Computed properties of W6Mo (C2/m)

The starting structure is that of W (Im-3m), with 1/7 of the W replaced by Mo in one ordered arrangement.

Method
Structure relaxed by PBEsol in a DFT program. Relaxed separately: the machine-learned potential PET-OMat-S.

Computing times, on virtual CPUs of a shared Intel Xeon (Granite Rapids) server
Method | k-points | One run
PBEsol | 15×9×9 | 2.6 min on 2 CPUs
r2SCAN | 15×9×9 | 1.8 min on 2 CPUs
PET-OMat-S | n/a | under 1 s on 1 CPU
One run is the wall time to compute the 7-atom cell from scratch, at fixed geometry with those k-points, plus any analysis of its bands, orbitals and charges, which differs between methods.

The density of states is a broadened average over interpolated bands, and can be 20% or more from the value at the Fermi level itself.

Structure
The crystal is monoclinic (C2/m). Its primitive cell in POSCAR format:
W6Mo
1.0
-0.276 0 2.7223
0 -4.4473 0
9.0454 2.2237 -0.0064
Mo W
1 6
Direct
0.5 0.5 0
0.0713 0.3574 0.7148
0.7839 0.9287 0.8575
0.2161 0.0713 0.1425
0.9287 0.6426 0.2852
0.643 0.2142 0.4284
0.357 0.7858 0.5716

Properties
Property | PBEsol | PET-OMat-S
Formation energy (eV/atom) | −0.001 | −0.004
Volume per atom (Å³) | 15.64 | 16.12
Bulk modulus (GPa) | 317 | 287
Density of states at E_F (states/eV per atom) | 0.48 | n/a
Shear modulus (GPa) | 153 | 139
Debye temperature from elasticity (K) | 385 | 369
Highest phonon at Γ (cm⁻¹) | 241 | 231

It has no band gap in PBEsol, and the states at the Fermi level are mainly W d.

Stability
At 0 K, PBEsol finds no imaginary vibration at the zone centre.